Relaxed structures: Mg2CdHg4S7

Biaxial strain was applied to Mg2CdHg4S7 in the (0001) plane. Positive strain is tensile. Indices refer to the conventional cell of the ordered crystal (R3m). The atoms and the rest of the lattice relaxed, so that the only stress is the imposed one.

Mg2CdHg4S7 (R3m), relaxed in HSE06 (our DFT code):
{"group": "R3m", "cell": {"a": 4.139, "c": 70.616}, "sites": [["Cd", "3a", 0, 0, 0.2862], ["Hg", "3a", 0, 0, 0.1443], ["Hg", "3a", 0, 0, 0.4286], ["Hg", "3a", 0, 0, 0.5711], ["Hg", "3a", 0, 0, 0.7131], ["Mg", "3a", 0, 0, 0.8571], ["Mg", "3a", 0, 0, 0.9992], ["S", "3a", 0, 0, 0.0339], ["S", "3a", 0, 0, 0.1806], ["S", "3a", 0, 0, 0.3224], ["S", "3a", 0, 0, 0.4648], ["S", "3a", 0, 0, 0.6073], ["S", "3a", 0, 0, 0.7493], ["S", "3a", 0, 0, 0.8919]]}

Mg2CdHg4S7 (R3m), relaxed in r2SCAN-L (VASP):
{"group": "R3m", "cell": {"a": 4.147, "c": 71.118}, "sites": [["Cd", "3a", 0, 0, 0.2864], ["Hg", "3a", 0, 0, 0.1451], ["Hg", "3a", 0, 0, 0.4287], ["Hg", "3a", 0, 0, 0.5713], ["Hg", "3a", 0, 0, 0.7127], ["Mg", "3a", 0, 0, 0.8573], ["Mg", "3a", 0, 0, 0.9988], ["S", "3a", 0, 0, 0.0329], ["S", "3a", 0, 0, 0.1815], ["S", "3a", 0, 0, 0.3224], ["S", "3a", 0, 0, 0.465], ["S", "3a", 0, 0, 0.6075], ["S", "3a", 0, 0, 0.7489], ["S", "3a", 0, 0, 0.8915]]}

Mg2CdHg4S7 (R3m), relaxed in r2SCAN+D4+SOC (our DFT code):
{"group": "R3m", "cell": {"a": 4.116, "c": 70.197}, "sites": [["Cd", "3a", 0, 0, 0.2862], ["Hg", "3a", 0, 0, 0.1444], ["Hg", "3a", 0, 0, 0.4286], ["Hg", "3a", 0, 0, 0.5711], ["Hg", "3a", 0, 0, 0.7132], ["Mg", "3a", 0, 0, 0.857], ["Mg", "3a", 0, 0, 0.9991], ["S", "3a", 0, 0, 0.0339], ["S", "3a", 0, 0, 0.1807], ["S", "3a", 0, 0, 0.3225], ["S", "3a", 0, 0, 0.4648], ["S", "3a", 0, 0, 0.6073], ["S", "3a", 0, 0, 0.7493], ["S", "3a", 0, 0, 0.8918]]}

Mg2CdHg4S7 (R3m), relaxed in AM05 (SIESTA):
{"group": "R3m", "cell": {"a": 4.155, "c": 70.355}, "sites": [["Cd", "3a", 0, 0, 0.2861], ["Hg", "3a", 0, 0, 0.1443], ["Hg", "3a", 0, 0, 0.4285], ["Hg", "3a", 0, 0, 0.571], ["Hg", "3a", 0, 0, 0.7128], ["Mg", "3a", 0, 0, 0.8571], ["Mg", "3a", 0, 0, 0.999], ["S", "3a", 0, 0, 0.0341], ["S", "3a", 0, 0, 0.1808], ["S", "3a", 0, 0, 0.3223], ["S", "3a", 0, 0, 0.4649], ["S", "3a", 0, 0, 0.6075], ["S", "3a", 0, 0, 0.7493], ["S", "3a", 0, 0, 0.8922]]}

Mg2CdHg4S7 (R3m), +0.5% biaxial strain in the (0001) plane, relaxed in HSE06 (our DFT code):
{"group": "R3m", "cell": {"a": 4.159, "c": 70.317}, "sites": [["Cd", "3a", 0, 0, 0.7139], ["Hg", "3a", 0, 0, 0.287], ["Hg", "3a", 0, 0, 0.429], ["Hg", "3a", 0, 0, 0.5715], ["Hg", "3a", 0, 0, 0.8558], ["Mg", "3a", 0, 0, 0.0009], ["Mg", "3a", 0, 0, 0.1429], ["S", "3a", 0, 0, 0.108], ["S", "3a", 0, 0, 0.2506], ["S", "3a", 0, 0, 0.3926], ["S", "3a", 0, 0, 0.5351], ["S", "3a", 0, 0, 0.6775], ["S", "3a", 0, 0, 0.8193], ["S", "3a", 0, 0, 0.966]]}

Mg2CdHg4S7 (R3m), +0.5% biaxial strain in the (0001) plane, relaxed in PBEsol (our DFT code):
{"group": "R3m", "cell": {"a": 4.136, "c": 69.656}, "sites": [["Cd", "3a", 0, 0, 0.7139], ["Hg", "3a", 0, 0, 0.2871], ["Hg", "3a", 0, 0, 0.429], ["Hg", "3a", 0, 0, 0.5716], ["Hg", "3a", 0, 0, 0.8558], ["Mg", "3a", 0, 0, 0.001], ["Mg", "3a", 0, 0, 0.143], ["S", "3a", 0, 0, 0.1078], ["S", "3a", 0, 0, 0.2506], ["S", "3a", 0, 0, 0.3924], ["S", "3a", 0, 0, 0.5351], ["S", "3a", 0, 0, 0.6776], ["S", "3a", 0, 0, 0.8192], ["S", "3a", 0, 0, 0.9659]]}

Mg2CdHg4S7 (R3m), +0.5% biaxial strain in the (0001) plane, relaxed in r2SCAN (our DFT code):
{"group": "R3m", "cell": {"a": 4.159, "c": 70.347}, "sites": [["Cd", "3a", 0, 0, 0.7139], ["Hg", "3a", 0, 0, 0.2871], ["Hg", "3a", 0, 0, 0.4289], ["Hg", "3a", 0, 0, 0.5715], ["Hg", "3a", 0, 0, 0.8557], ["Mg", "3a", 0, 0, 0.001], ["Mg", "3a", 0, 0, 0.1429], ["S", "3a", 0, 0, 0.1081], ["S", "3a", 0, 0, 0.2507], ["S", "3a", 0, 0, 0.3925], ["S", "3a", 0, 0, 0.5351], ["S", "3a", 0, 0, 0.6775], ["S", "3a", 0, 0, 0.8191], ["S", "3a", 0, 0, 0.9662]]}

Mg2CdHg4S7 (R3m), +0.5% biaxial strain in the (0001) plane, relaxed in AM05 (SIESTA):
{"group": "R3m", "cell": {"a": 4.176, "c": 70.023}, "sites": [["Cd", "3a", 0, 0, 0.714], ["Hg", "3a", 0, 0, 0.2873], ["Hg", "3a", 0, 0, 0.4292], ["Hg", "3a", 0, 0, 0.5717], ["Hg", "3a", 0, 0, 0.8558], ["Mg", "3a", 0, 0, 0.001], ["Mg", "3a", 0, 0, 0.143], ["S", "3a", 0, 0, 0.1077], ["S", "3a", 0, 0, 0.2506], ["S", "3a", 0, 0, 0.3924], ["S", "3a", 0, 0, 0.535], ["S", "3a", 0, 0, 0.6776], ["S", "3a", 0, 0, 0.8191], ["S", "3a", 0, 0, 0.9657]]}

Mg2CdHg4S7 (R3m), +1% biaxial strain in the (0001) plane, relaxed in HSE06 (our DFT code):
{"group": "R3m", "cell": {"a": 4.18, "c": 70.025}, "sites": [["Cd", "3a", 0, 0, 0.714], ["Hg", "3a", 0, 0, 0.2871], ["Hg", "3a", 0, 0, 0.4291], ["Hg", "3a", 0, 0, 0.5717], ["Hg", "3a", 0, 0, 0.8559], ["Mg", "3a", 0, 0, 0.0009], ["Mg", "3a", 0, 0, 0.143], ["S", "3a", 0, 0, 0.1079], ["S", "3a", 0, 0, 0.2505], ["S", "3a", 0, 0, 0.3925], ["S", "3a", 0, 0, 0.535], ["S", "3a", 0, 0, 0.6774], ["S", "3a", 0, 0, 0.8192], ["S", "3a", 0, 0, 0.9659]]}

Mg2CdHg4S7 (R3m), +1% biaxial strain in the (0001) plane, relaxed in PBEsol (our DFT code):
{"group": "R3m", "cell": {"a": 4.156, "c": 69.335}, "sites": [["Cd", "3a", 0, 0, 0.714], ["Hg", "3a", 0, 0, 0.2872], ["Hg", "3a", 0, 0, 0.4291], ["Hg", "3a", 0, 0, 0.5718], ["Hg", "3a", 0, 0, 0.8559], ["Mg", "3a", 0, 0, 0.0011], ["Mg", "3a", 0, 0, 0.1431], ["S", "3a", 0, 0, 0.1077], ["S", "3a", 0, 0, 0.2505], ["S", "3a", 0, 0, 0.3923], ["S", "3a", 0, 0, 0.535], ["S", "3a", 0, 0, 0.6775], ["S", "3a", 0, 0, 0.8191], ["S", "3a", 0, 0, 0.9657]]}

Mg2CdHg4S7 (R3m), +1% biaxial strain in the (0001) plane, relaxed in r2SCAN (our DFT code):
{"group": "R3m", "cell": {"a": 4.18, "c": 70.029}, "sites": [["Cd", "3a", 0, 0, 0.714], ["Hg", "3a", 0, 0, 0.2872], ["Hg", "3a", 0, 0, 0.429], ["Hg", "3a", 0, 0, 0.5717], ["Hg", "3a", 0, 0, 0.8558], ["Mg", "3a", 0, 0, 0.0011], ["Mg", "3a", 0, 0, 0.143], ["S", "3a", 0, 0, 0.1079], ["S", "3a", 0, 0, 0.2506], ["S", "3a", 0, 0, 0.3924], ["S", "3a", 0, 0, 0.535], ["S", "3a", 0, 0, 0.6774], ["S", "3a", 0, 0, 0.819], ["S", "3a", 0, 0, 0.9661]]}

Mg2CdHg4S7 (R3m), +1% biaxial strain in the (0001) plane, relaxed in AM05 (SIESTA):
{"group": "R3m", "cell": {"a": 4.197, "c": 69.692}, "sites": [["Cd", "3a", 0, 0, 0.2859], ["Hg", "3a", 0, 0, 0.1441], ["Hg", "3a", 0, 0, 0.4282], ["Hg", "3a", 0, 0, 0.5707], ["Hg", "3a", 0, 0, 0.7126], ["Mg", "3a", 0, 0, 0.857], ["Mg", "3a", 0, 0, 0.9989], ["S", "3a", 0, 0, 0.0344], ["S", "3a", 0, 0, 0.181], ["S", "3a", 0, 0, 0.3225], ["S", "3a", 0, 0, 0.4651], ["S", "3a", 0, 0, 0.6077], ["S", "3a", 0, 0, 0.7495], ["S", "3a", 0, 0, 0.8924]]}

Mg2CdHg4S7 (R3m), +1.5% biaxial strain in the (0001) plane, relaxed in HSE06 (our DFT code):
{"group": "R3m", "cell": {"a": 4.201, "c": 69.738}, "sites": [["Cd", "3a", 0, 0, 0.714], ["Hg", "3a", 0, 0, 0.2873], ["Hg", "3a", 0, 0, 0.4292], ["Hg", "3a", 0, 0, 0.5718], ["Hg", "3a", 0, 0, 0.856], ["Mg", "3a", 0, 0, 0.001], ["Mg", "3a", 0, 0, 0.143], ["S", "3a", 0, 0, 0.1078], ["S", "3a", 0, 0, 0.2504], ["S", "3a", 0, 0, 0.3924], ["S", "3a", 0, 0, 0.5349], ["S", "3a", 0, 0, 0.6773], ["S", "3a", 0, 0, 0.8191], ["S", "3a", 0, 0, 0.9658]]}

Mg2CdHg4S7 (R3m), +1.5% biaxial strain in the (0001) plane, relaxed in PBEsol (our DFT code):
{"group": "R3m", "cell": {"a": 4.177, "c": 69.021}, "sites": [["Cd", "3a", 0, 0, 0.2859], ["Hg", "3a", 0, 0, 0.1439], ["Hg", "3a", 0, 0, 0.4281], ["Hg", "3a", 0, 0, 0.5708], ["Hg", "3a", 0, 0, 0.7127], ["Mg", "3a", 0, 0, 0.8569], ["Mg", "3a", 0, 0, 0.9988], ["S", "3a", 0, 0, 0.0344], ["S", "3a", 0, 0, 0.181], ["S", "3a", 0, 0, 0.3226], ["S", "3a", 0, 0, 0.4651], ["S", "3a", 0, 0, 0.6078], ["S", "3a", 0, 0, 0.7496], ["S", "3a", 0, 0, 0.8924]]}

Mg2CdHg4S7 (R3m), +1.5% biaxial strain in the (0001) plane, relaxed in r2SCAN (our DFT code):
{"group": "R3m", "cell": {"a": 4.201, "c": 69.716}, "sites": [["Cd", "3a", 0, 0, 0.2859], ["Hg", "3a", 0, 0, 0.1441], ["Hg", "3a", 0, 0, 0.4282], ["Hg", "3a", 0, 0, 0.5708], ["Hg", "3a", 0, 0, 0.7127], ["Mg", "3a", 0, 0, 0.8569], ["Mg", "3a", 0, 0, 0.9989], ["S", "3a", 0, 0, 0.0341], ["S", "3a", 0, 0, 0.1811], ["S", "3a", 0, 0, 0.3227], ["S", "3a", 0, 0, 0.4651], ["S", "3a", 0, 0, 0.6077], ["S", "3a", 0, 0, 0.7495], ["S", "3a", 0, 0, 0.8922]]}

Mg2CdHg4S7 (R3m), +1.5% biaxial strain in the (0001) plane, relaxed in r2SCAN-L (VASP):
{"group": "R3m", "cell": {"a": 4.209, "c": 70.164}, "sites": [["Cd", "3a", 0, 0, 0.7139], ["Hg", "3a", 0, 0, 0.2877], ["Hg", "3a", 0, 0, 0.4291], ["Hg", "3a", 0, 0, 0.5718], ["Hg", "3a", 0, 0, 0.8554], ["Mg", "3a", 0, 0, 0.0013], ["Mg", "3a", 0, 0, 0.1428], ["S", "3a", 0, 0, 0.1081], ["S", "3a", 0, 0, 0.2508], ["S", "3a", 0, 0, 0.3922], ["S", "3a", 0, 0, 0.5348], ["S", "3a", 0, 0, 0.6772], ["S", "3a", 0, 0, 0.8183], ["S", "3a", 0, 0, 0.9667]]}

Mg2CdHg4S7 (R3m), +1.5% biaxial strain in the (0001) plane, relaxed in r2SCAN+D4+SOC (our DFT code):
{"group": "R3m", "cell": {"a": 4.178, "c": 69.215}, "sites": [["Cd", "3a", 0, 0, 0.7141], ["Hg", "3a", 0, 0, 0.2873], ["Hg", "3a", 0, 0, 0.4293], ["Hg", "3a", 0, 0, 0.5719], ["Hg", "3a", 0, 0, 0.856], ["Mg", "3a", 0, 0, 0.001], ["Mg", "3a", 0, 0, 0.1432], ["S", "3a", 0, 0, 0.1078], ["S", "3a", 0, 0, 0.2503], ["S", "3a", 0, 0, 0.3924], ["S", "3a", 0, 0, 0.5349], ["S", "3a", 0, 0, 0.6772], ["S", "3a", 0, 0, 0.8189], ["S", "3a", 0, 0, 0.9657]]}

Mg2CdHg4S7 (R3m), +1.5% biaxial strain in the (0001) plane, relaxed in AM05 (SIESTA):
{"group": "R3m", "cell": {"a": 4.218, "c": 69.364}, "sites": [["Cd", "3a", 0, 0, 0.7142], ["Hg", "3a", 0, 0, 0.2875], ["Hg", "3a", 0, 0, 0.4294], ["Hg", "3a", 0, 0, 0.572], ["Hg", "3a", 0, 0, 0.856], ["Mg", "3a", 0, 0, 0.0011], ["Mg", "3a", 0, 0, 0.1431], ["S", "3a", 0, 0, 0.1075], ["S", "3a", 0, 0, 0.2504], ["S", "3a", 0, 0, 0.3922], ["S", "3a", 0, 0, 0.5348], ["S", "3a", 0, 0, 0.6774], ["S", "3a", 0, 0, 0.8189], ["S", "3a", 0, 0, 0.9655]]}

Mg2CdHg4S7 (R3m), +1.5% biaxial strain in the (0001) plane, other dimensions held, relaxed in HSE06 (our DFT code):
{"group": "R3m", "cell": {"a": 4.201, "c": 70.614}, "sites": [["Cd", "3a", 0, 0, 0.714], ["Hg", "3a", 0, 0, 0.287], ["Hg", "3a", 0, 0, 0.4291], ["Hg", "3a", 0, 0, 0.5716], ["Hg", "3a", 0, 0, 0.8559], ["Mg", "3a", 0, 0, 0.0008], ["Mg", "3a", 0, 0, 0.1429], ["S", "3a", 0, 0, 0.1079], ["S", "3a", 0, 0, 0.2505], ["S", "3a", 0, 0, 0.3925], ["S", "3a", 0, 0, 0.535], ["S", "3a", 0, 0, 0.6775], ["S", "3a", 0, 0, 0.8193], ["S", "3a", 0, 0, 0.9659]]}

Mg2CdHg4S7 (R3m), +1.5% biaxial strain in the (0001) plane, other dimensions held, relaxed in PBEsol (our DFT code):
{"group": "R3m", "cell": {"a": 4.177, "c": 69.981}, "sites": [["Cd", "3a", 0, 0, 0.286], ["Hg", "3a", 0, 0, 0.144], ["Hg", "3a", 0, 0, 0.4283], ["Hg", "3a", 0, 0, 0.571], ["Hg", "3a", 0, 0, 0.7129], ["Mg", "3a", 0, 0, 0.857], ["Mg", "3a", 0, 0, 0.999], ["S", "3a", 0, 0, 0.0343], ["S", "3a", 0, 0, 0.1807], ["S", "3a", 0, 0, 0.3224], ["S", "3a", 0, 0, 0.4649], ["S", "3a", 0, 0, 0.6076], ["S", "3a", 0, 0, 0.7495], ["S", "3a", 0, 0, 0.8923]]}

Mg2CdHg4S7 (R3m), +1.5% biaxial strain in the (0001) plane, other dimensions held, relaxed in r2SCAN (our DFT code):
{"group": "R3m", "cell": {"a": 4.201, "c": 70.672}, "sites": [["Cd", "3a", 0, 0, 0.2861], ["Hg", "3a", 0, 0, 0.1442], ["Hg", "3a", 0, 0, 0.4284], ["Hg", "3a", 0, 0, 0.571], ["Hg", "3a", 0, 0, 0.7129], ["Mg", "3a", 0, 0, 0.8571], ["Mg", "3a", 0, 0, 0.999], ["S", "3a", 0, 0, 0.0339], ["S", "3a", 0, 0, 0.1809], ["S", "3a", 0, 0, 0.3225], ["S", "3a", 0, 0, 0.465], ["S", "3a", 0, 0, 0.6076], ["S", "3a", 0, 0, 0.7494], ["S", "3a", 0, 0, 0.892]]}

Mg2CdHg4S7 (R3m), +1.5% biaxial strain in the (0001) plane, other dimensions held, relaxed in AM05 (SIESTA):
{"group": "R3m", "cell": {"a": 4.218, "c": 70.358}, "sites": [["Cd", "3a", 0, 0, 0.7141], ["Hg", "3a", 0, 0, 0.2873], ["Hg", "3a", 0, 0, 0.4292], ["Hg", "3a", 0, 0, 0.5718], ["Hg", "3a", 0, 0, 0.856], ["Mg", "3a", 0, 0, 0.001], ["Mg", "3a", 0, 0, 0.143], ["S", "3a", 0, 0, 0.1076], ["S", "3a", 0, 0, 0.2505], ["S", "3a", 0, 0, 0.3924], ["S", "3a", 0, 0, 0.535], ["S", "3a", 0, 0, 0.6776], ["S", "3a", 0, 0, 0.8192], ["S", "3a", 0, 0, 0.9656]]}
